Relaxed structures: Sn2S3Se

Shear strain was applied to Sn2S3Se between [11-20] and [1-100]. The strain is the decrease of the right angle between them, in hundredths of a radian. Only the atoms relaxed in the strained cells.

Sn2S3Se (P3m1), +0.75% shear strain between [11-20] and [1-100], relaxed in PBE+D3(BJ) (VASP) (doubtful):
6
Lattice="1.8666 3.2191 0 1.8425 -3.2052 0 0 0 -11.7451" pbc="T T T"
Sn 1.862 1.078 -10.197
S 1.853 -1.064 -8.725
S 3.704 0.014 -5.897
Sn 1.846 -1.064 -4.433
S 1.855 1.078 -2.965
Se 0.006 0 -0.082

Sn2S3Se (P3m1), +1.5% shear strain between [11-20] and [1-100], relaxed in PBE+D3(BJ) (VASP) (doubtful):
6
Lattice="1.8786 3.2261 0 1.8304 -3.1982 0 0 0 -11.7451" pbc="T T T"
Sn 1.87 1.085 -10.197
S 1.852 -1.057 -8.726
S 3.699 0.028 -5.897
Sn 1.838 -1.057 -4.433
S 1.855 1.084 -2.965
Se 0.013 0 -0.082

Sn2S3Se (P3m1), +2.25% shear strain between [11-20] and [1-100], relaxed in PBE+D3(BJ) (VASP) (doubtful):
6
Lattice="1.8907 3.233 0 1.8184 -3.1913 0 0 0 -11.7451" pbc="T T T"
Sn 1.878 1.092 -10.197
S 1.851 -1.049 -8.726
S 3.694 0.042 -5.897
Sn 1.829 -1.05 -4.433
S 1.855 1.091 -2.965
Se 0.02 0 -0.082
